Tetragonal Ta2Ru3In from first principles

The starting structure is a calculated one from the Alexandria database (agm005774602).

Method
r2SCAN: meta-GGA DFT (our DFT code), gave the structure
HSE06: hybrid DFT (our DFT code), relaxed for itself

Computing times, on virtual CPUs of a shared Intel Xeon server
Method | k-points | One run
r2SCAN (our DFT code) | 11×11×4 | 53 s on 1 CPU
TM (VASP) | 11×11×4 | not given
r2SCAN+rVV10 (our DFT code) | 11×11×4 | 36 s on 1 CPU
HSE06 (our DFT code) | 9×9×3 | 1.7 min on 2 CPUs
HISS+SOC (our DFT code) | 9×9×3 | 3.5 min on 12 CPUs
One run is the wall time to compute the 6-atom cell from scratch, at fixed geometry with those k-points, plus any analysis of its bands, orbitals and charges, which differs between methods.

The plasma energy is the unscreened one, from the bands' slopes on the Fermi surface, which was sampled on a fine grid of its own, and not on the k-mesh. It is not the plasmon's energy, which is shifted by transitions between bands. Among metals that have been measured, Drude fits to optical data mostly come within 10% of such values for simple and noble metals. They are up to about 40% lower for transition metals and their compounds, and lower still for strongly correlated ones. The mean over directions is a root mean square, and can be far from the value in any one direction: here the values in the basal plane and along c differ by a factor of up to 4.7. Spin-orbit coupling can matter with Ta: in tests on metals with 5d elements, it lowered the plasma energy by 5% typically and 17% at most. The product ρλ of resistivity and mean free path follows from the Fermi surface alone, which was sampled on a fine grid of its own, and not on the k-mesh. It assumes one mean free path λ for all electrons, and gives neither ρ nor λ by itself. The smaller it is, the less resistivity a thin film's or wire's surfaces add. As a guide to real films it is rough: among metals that have been measured, fits to resistivity against thickness match it for some, and are larger for most, at times tenfold. The mean over directions is a harmonic one, and can be far from the value in any one direction: here the values in the basal plane and along c differ more than tenfold. Spin-orbit coupling can matter with Ta: in tests on W and Pt, it raised ρλ by 10 to 25%. HSE06 tends to make a metal's bands too wide and its moments too large, so a GGA is often nearer to measurement.

Structure
Tetragonal, P4/mmm (No. 123), with a = 3.180 Å, c = 9.474 Å
Ru 1c (1/2, 1/2, 0), 2h (1/2, 1/2, 0.318)
In 1b (0, 0, 1/2)
Ta 2g (0, 0, 0.165)

Properties
Property | r2SCAN | HSE06
Formation energy (eV/atom) | −0.396 | −0.520
Volume per atom (Å³) | 15.97 | 15.80
Drude plasma energy (mean over directions), in eV | 3.46 | n/a
Resistivity times mean free path, ρλ (mean over directions), in 10⁻¹⁶ Ω m² | 15.6 | n/a

It has no band gap in r2SCAN, and the states at the Fermi level are mainly Ru d and Ta d. It has none in HSE06 or HISS+SOC either.

Stability
At 0 K, PBEsol in our DFT code finds an imaginary vibration in a supercell of 192 atoms, which may only come from too few k-points, though PBEsol in the program VASP finds no imaginary vibration at the zone centre.